Relaxed structures: Mo3SnS8

Biaxial strain was applied to Mo3SnS8 in the (010) plane. Positive strain is tensile. Indices refer to the conventional cell of the ordered crystal (Pmm2). On the hexagonal axes of the simpler crystal in which Mo and Sn aren't told apart, (010) is of the type {0001}. The atoms and the rest of the lattice relaxed, so that the only stress is the imposed one.

Mo3SnS8 (Pmm2), -1.2% biaxial strain in the (010) plane, relaxed in PBE+D3(BJ) (VASP):
{"group": "Pmm2", "cell": {"a": 3.186, "b": 11.971, "c": 5.725}, "sites": [["Mo", "1a", 0, 0, 0.1702], ["Mo", "1b", 0, 0.5, 0.8345], ["Mo", "1d", 0.5, 0.5, 0.3344], ["S", "2g", 0, 0.1347, 0.8571], ["S", "2g", 0, 0.3721, 0.166], ["S", "2h", 0.5, 0.1333, 0.3113], ["S", "2h", 0.5, 0.3718, 0.6659], ["Sn", "1c", 0.5, 0, 0.6602]]}

Mo3SnS8 (Pmm2), +1.2% biaxial strain in the (010) plane, relaxed in PBE+D3(BJ) (VASP):
{"group": "Pmm2", "cell": {"a": 3.264, "b": 11.828, "c": 5.864}, "sites": [["Mo", "1a", 0, 0, 0.1692], ["Mo", "1b", 0, 0.5, 0.8337], ["Mo", "1d", 0.5, 0.5, 0.3335], ["S", "2g", 0, 0.1342, 0.8605], ["S", "2g", 0, 0.3726, 0.1654], ["S", "2h", 0.5, 0.1325, 0.3096], ["S", "2h", 0.5, 0.3723, 0.6652], ["Sn", "1c", 0.5, 0, 0.6622]]}

Mo3SnS8 (Pmm2), +2.4% biaxial strain in the (010) plane, relaxed in PBE+D3(BJ) (VASP):
{"group": "Pmm2", "cell": {"a": 3.302, "b": 11.763, "c": 5.933}, "sites": [["Mo", "1a", 0, 0, 0.1682], ["Mo", "1b", 0, 0.5, 0.8335], ["Mo", "1d", 0.5, 0.5, 0.3332], ["S", "2g", 0, 0.1342, 0.8621], ["S", "2g", 0, 0.3729, 0.1653], ["S", "2h", 0.5, 0.1321, 0.3084], ["S", "2h", 0.5, 0.3726, 0.6651], ["Sn", "1c", 0.5, 0, 0.6633]]}

Mo3SnS8 (Pmm2), +2.4% biaxial strain in the (010) plane, other dimensions held, relaxed in PBE+D3(BJ) (VASP):
{"group": "Pmm2", "cell": {"a": 3.302, "b": 11.899, "c": 5.933}, "sites": [["Mo", "1a", 0, 0, 0.1683], ["Mo", "1b", 0, 0.5, 0.8334], ["Mo", "1d", 0.5, 0.5, 0.3331], ["S", "2g", 0, 0.1328, 0.8622], ["S", "2g", 0, 0.3741, 0.1652], ["S", "2h", 0.5, 0.1307, 0.3085], ["S", "2h", 0.5, 0.3739, 0.665], ["Sn", "1c", 0.5, 0, 0.6633]]}
